Relaxed structures: Ca2NiC2

One point defect at a time was put into Ca2NiC2: C vacancy; Ni vacancy. The perfect cell has 30 atoms. Its lattice was held, and the atoms relaxed.

Ca2NiC2 (P-3m1), relaxed in r2SCAN:
{"group": "P-3m1", "cell": {"a": 4.475, "c": 4.943}, "sites": [["C", "2c", 0, 0, 0.3659], ["Ca", "2d", "1/3", "2/3", 0.2657], ["Ni", "1a", 0, 0, 0]]}

Ca2NiC2 (P-3m1), relaxed in r2SCAN+rVV10:
{"group": "P-3m1", "cell": {"a": 4.454, "c": 4.938}, "sites": [["C", "2c", 0, 0, 0.3657], ["Ca", "2d", "1/3", "2/3", 0.2666], ["Ni", "1a", 0, 0, 0]]}

A neutral C vacancy in Ca2NiC2 (P-3m1), 30-atom cell, relaxed in r2SCAN:
{"group": "P31m", "cell": {"a": 7.751, "c": 9.885}, "sites": [["C", "1a", 0, 0, 0.2713], ["C", "1a", 0, 0, 0.4048], ["C", "1a", 0, 0, 0.7612], ["C", "2b", "1/3", "2/3", 0.1248], ["C", "2b", "1/3", "2/3", 0.2593], ["C", "2b", "1/3", "2/3", 0.6244], ["C", "2b", "1/3", "2/3", 0.7589], ["Ca", "3c", 0, 0.3579, 0.6568], ["Ca", "3c", 0, 0.3585, 0.1484], ["Ca", "3c", 0, 0.6878, 0.3893], ["Ca", "3c", 0, 0.7209, 0.8921], ["Ni", "1a", 0, 0, 0.0937], ["Ni", "1a", 0, 0, 0.5851], ["Ni", "2b", "1/3", "2/3", 0.4435], ["Ni", "2b", "1/3", "2/3", 0.9423]]}

A neutral C vacancy in Ca2NiC2 (P-3m1), 30-atom cell, relaxed in PBEsol:
{"group": "P31m", "cell": {"a": 7.668, "c": 9.887}, "sites": [["C", "1a", 0, 0, 0.261], ["C", "1a", 0, 0, 0.3949], ["C", "1a", 0, 0, 0.7529], ["C", "2b", "1/3", "2/3", 0.1361], ["C", "2b", "1/3", "2/3", 0.2709], ["C", "2b", "1/3", "2/3", 0.6359], ["C", "2b", "1/3", "2/3", 0.7705], ["Ca", "3c", 0, 0.3552, 0.6501], ["Ca", "3c", 0, 0.3553, 0.1417], ["Ca", "3c", 0, 0.6856, 0.3818], ["Ca", "3c", 0, 0.7188, 0.8836], ["Ni", "1a", 0, 0, 0.0827], ["Ni", "1a", 0, 0, 0.5754], ["Ni", "2b", "1/3", "2/3", 0.455], ["Ni", "2b", "1/3", "2/3", 0.9537]]}

A neutral C vacancy in Ca2NiC2 (P-3m1), 30-atom cell, relaxed in r2SCAN+rVV10:
{"group": "P31m", "cell": {"a": 7.715, "c": 9.876}, "sites": [["C", "1a", 0, 0, 0.266], ["C", "1a", 0, 0, 0.3998], ["C", "1a", 0, 0, 0.7574], ["C", "2b", "1/3", "2/3", 0.1292], ["C", "2b", "1/3", "2/3", 0.2638], ["C", "2b", "1/3", "2/3", 0.6287], ["C", "2b", "1/3", "2/3", 0.7633], ["Ca", "3c", 0, 0.3559, 0.6548], ["Ca", "3c", 0, 0.3564, 0.1471], ["Ca", "3c", 0, 0.6863, 0.3866], ["Ca", "3c", 0, 0.7181, 0.8887], ["Ni", "1a", 0, 0, 0.0878], ["Ni", "1a", 0, 0, 0.5805], ["Ni", "2b", "1/3", "2/3", 0.448], ["Ni", "2b", "1/3", "2/3", 0.9468]]}

A neutral Ni vacancy in Ca2NiC2 (P-3m1), 30-atom cell, relaxed in r2SCAN:
{"group": "P-31m", "cell": {"a": 7.751, "c": 9.885}, "sites": [["C", "2e", 0, 0, 0.1863], ["C", "2e", 0, 0, 0.3198], ["C", "4h", "1/3", "2/3", 0.1829], ["C", "4h", "1/3", "2/3", 0.3169], ["Ca", "6k", 0, 0.3274, 0.1323], ["Ca", "6k", 0, 0.3349, 0.6333], ["Ni", "1b", 0, 0, 0.5], ["Ni", "2c", "1/3", "2/3", 0], ["Ni", "2d", "1/3", "2/3", 0.5]]}

A neutral Ni vacancy in Ca2NiC2 (P-3m1), 30-atom cell, relaxed in PBEsol:
{"group": "P-31m", "cell": {"a": 7.668, "c": 9.887}, "sites": [["C", "2e", 0, 0, 0.1856], ["C", "2e", 0, 0, 0.3196], ["C", "4h", "1/3", "2/3", 0.1827], ["C", "4h", "1/3", "2/3", 0.3171], ["Ca", "6k", 0, 0.3267, 0.1312], ["Ca", "6k", 0, 0.335, 0.6333], ["Ni", "1b", 0, 0, 0.5], ["Ni", "2c", "1/3", "2/3", 0], ["Ni", "2d", "1/3", "2/3", 0.5]]}

A neutral Ni vacancy in Ca2NiC2 (P-3m1), 30-atom cell, relaxed in r2SCAN+rVV10:
{"group": "P-31m", "cell": {"a": 7.715, "c": 9.876}, "sites": [["C", "2e", 0, 0, 0.1859], ["C", "2e", 0, 0, 0.3196], ["C", "4h", "1/3", "2/3", 0.1828], ["C", "4h", "1/3", "2/3", 0.317], ["Ca", "6k", 0, 0.3271, 0.1323], ["Ca", "6k", 0, 0.335, 0.6338], ["Ni", "1b", 0, 0, 0.5], ["Ni", "2c", "1/3", "2/3", 0], ["Ni", "2d", "1/3", "2/3", 0.5]]}
